Crystal record: BeCd4S2Se3 (Imm2)

BeCd4S2Se3 was modelled from MgCd4S2Se3 (Imm2; itself made from CdSe by substitution) by replacing Mg by Be.

Structure relaxed by r2SCAN in a DFT program. Also run on that structure: the hybrid HSE06. Relaxed separately: PBEsol and the machine-learned potential PET-OMat-S.

Computing times, on virtual CPUs of a shared Intel Xeon server
Method | k-points | One run
r2SCAN | 6×6×6 | 2.9 min on 2 CPUs
PBEsol | 6×6×6 | 2.8 min on 1 CPU
HSE06 | 3×3×3 | 1.8 min on 2 CPUs
PET-OMat-S | n/a | under 1 s on 1 CPU
One run is the wall time to compute the 10-atom cell from scratch, at fixed geometry with those k-points, plus any analysis of its bands, orbitals and charges, which differs between methods.

The formation energy's elemental references include the S8 molecule.

Band gap (eV): r2SCAN gives 1.38, HSE06 gives 1.87, PBEsol gives 0.85
Formation energy (eV/atom): r2SCAN gives −0.776, PBEsol gives −0.604, PET-OMat-S gives −0.622
Volume per atom (Å³): r2SCAN gives 24.83, PBEsol gives 24.20, PET-OMat-S gives 25.53
Mean static permittivity: r2SCAN gives 10.4
Bulk modulus (GPa): PET-OMat-S gives 52
Harmonic-mean electron mass (m_e): r2SCAN gives 0.150
Harmonic-mean hole mass (m_e): r2SCAN gives 0.33
Long-wavelength refractive index: r2SCAN gives 2.45

In r2SCAN the gap is direct; the valence edge is mainly Se p.

At 0 K, r2SCAN finds no imaginary vibration at the zone centre.

The crystal is orthorhombic (Imm2). Its primitive cell in POSCAR format:
BeCd4S2Se3
1.0
0 4.0875 0
4.0492 0 0
-2.0246 2.0437 -15.0011
Be S Se Cd
1 2 3 4
Direct
0.5985 0.4015 0.803
0.565 0.935 0.8701
0.7419 0.7581 0.5163
0.1356 0.3644 0.7287
0.3479 0.1521 0.3043
0.9586 0.5414 0.0828
0.0144 0.9856 0.9712
0.1916 0.8084 0.6167
0.7929 0.2071 0.4141
0.4036 0.5964 0.1927

Be has 2 S at 2.26 and 2 Se at 2.33 Å.